Relaxed structures: TaMo5

The amount of Pb in TaMo5 was varied, by putting it in place of one Mo atom (next to 4 Mo and 4 Ta) in cells of 24, 12 and 6 atoms. In each cell the atoms and the lattice relaxed.

TaMo5 (Cmmm), relaxed in r2SCAN (VASP):
{"group": "Cmmm", "cell": {"a": 4.498, "b": 13.46, "c": 3.176}, "sites": [["Mo", "2d", 0, 0, 0.5], ["Mo", "4i", 0, 0.167, 0], ["Mo", "4j", 0, 0.3306, 0.5], ["Ta", "2b", 0, 0.5, 0]]}

TaMo5 (Cmmm), relaxed in PBEsol (GPAW):
{"group": "Cmmm", "cell": {"a": 4.461, "b": 13.362, "c": 3.153}, "sites": [["Mo", "2d", 0, 0, 0.5], ["Mo", "4i", 0, 0.1671, 0], ["Mo", "4j", 0, 0.3307, 0.5], ["Ta", "2b", 0, 0.5, 0]]}

Pb substituting for Mo (next to 4 Mo and 4 Ta) in TaMo5 (Cmmm), 5% Pb, relaxed in r2SCAN (VASP):
{"group": "C2/m", "cell": {"a": 7.826, "b": 13.541, "c": 7.831, "beta": 109.17}, "sites": [["Mo", "2c", 0, 0, 0.5], ["Mo", "4g", 0, 0.1691, 0], ["Mo", "4h", 0, 0.3285, 0.5], ["Mo", "4i", 0.2466, 0.5, 0.7528], ["Mo", "8j", 0.1253, 0.1672, 0.3764], ["Mo", "8j", 0.1282, 0.3278, 0.8694], ["Mo", "8j", 0.2488, 0.3311, 0.25], ["Pb", "2b", 0, 0.5, 0], ["Ta", "4i", 0.1126, 0, 0.8697], ["Ta", "4i", 0.1298, 0.5, 0.3881]]}

Pb substituting for Mo (next to 4 Mo and 4 Ta) in TaMo5 (Cmmm), 5% Pb, relaxed in PBE (Quantum ESPRESSO):
{"group": "C2/m", "cell": {"a": 7.84, "b": 13.564, "c": 7.842, "beta": 109.12}, "sites": [["Mo", "2c", 0, 0, 0.5], ["Mo", "4g", 0, 0.169, 0], ["Mo", "4h", 0, 0.3286, 0.5], ["Mo", "4i", 0.247, 0.5, 0.7526], ["Mo", "8j", 0.1253, 0.1673, 0.3764], ["Mo", "8j", 0.1283, 0.3276, 0.8693], ["Mo", "8j", 0.2493, 0.3309, 0.2504], ["Pb", "2b", 0, 0.5, 0], ["Ta", "4i", 0.1124, 0, 0.8695], ["Ta", "4i", 0.13, 0.5, 0.3884]]}

Pb substituting for Mo (next to 4 Mo and 4 Ta) in TaMo5 (Cmmm), 10% Pb, relaxed in r2SCAN (VASP):
{"group": "C2/m", "cell": {"a": 9.147, "b": 6.428, "c": 7.145, "beta": 108.29}, "sites": [["Mo", "2d", 0, 0.5, 0.5], ["Mo", "4i", 0.1608, 0, 0.1642], ["Mo", "4i", 0.1692, 0.5, 0.1605], ["Mo", "8j", 0.0864, 0.2584, 0.8445], ["Pb", "2c", 0, 0, 0.5], ["Ta", "4f", 0.25, 0.25, 0.5]]}

Pb substituting for Mo (next to 4 Mo and 4 Ta) in TaMo5 (Cmmm), 10% Pb, relaxed in PBE (Quantum ESPRESSO):
{"group": "C2/m", "cell": {"a": 9.167, "b": 6.44, "c": 7.159, "beta": 108.3}, "sites": [["Mo", "2d", 0, 0.5, 0.5], ["Mo", "4i", 0.161, 0, 0.1636], ["Mo", "4i", 0.1686, 0.5, 0.1601], ["Mo", "8j", 0.0866, 0.2586, 0.8448], ["Pb", "2c", 0, 0, 0.5], ["Ta", "4f", 0.25, 0.25, 0.5]]}

Pb substituting for Mo (next to 4 Mo and 4 Ta) in TaMo5 (Cmmm), 20% Pb, relaxed in r2SCAN (VASP) (doubtful):
6
Lattice="0 0 3.3537 1.4462 -4.3314 0 5.664 4.2983 0" pbc="T T T"
Mo 1.313 -0.765 0
Mo 5.797 0.732 0
Ta 2.832 2.149 0
Mo 2.135 -2.898 1.677
Pb 3.555 -0.017 1.677
Mo 4.975 2.865 1.677

Pb substituting for Mo (next to 4 Mo and 4 Ta) in TaMo5 (Cmmm), 20% Pb, relaxed in PBE (Quantum ESPRESSO):
6
Lattice="0 0 3.3421 1.4553 -4.3587 0 5.6979 4.3247 0" pbc="T T T"
Mo 1.31 -0.774 0
Mo 5.843 0.74 0
Ta 2.849 2.162 0
Mo 2.138 -2.92 1.671
Pb 3.577 -0.017 1.671
Mo 5.016 2.886 1.671

Pb substituting for Mo (next to 4 Mo and 4 Ta) in TaMo5 (Cmmm), 20% Pb, relaxed in PBEsol (GPAW):
6
Lattice="0 0 3.3088 1.4384 -4.3081 0 5.6458 4.2792 0" pbc="T T T"
Mo 1.302 -0.762 0
Mo 5.782 0.734 0
Ta 2.823 2.14 0
Mo 2.117 -2.884 1.654
Pb 3.542 -0.014 1.654
Mo 4.967 2.856 1.654
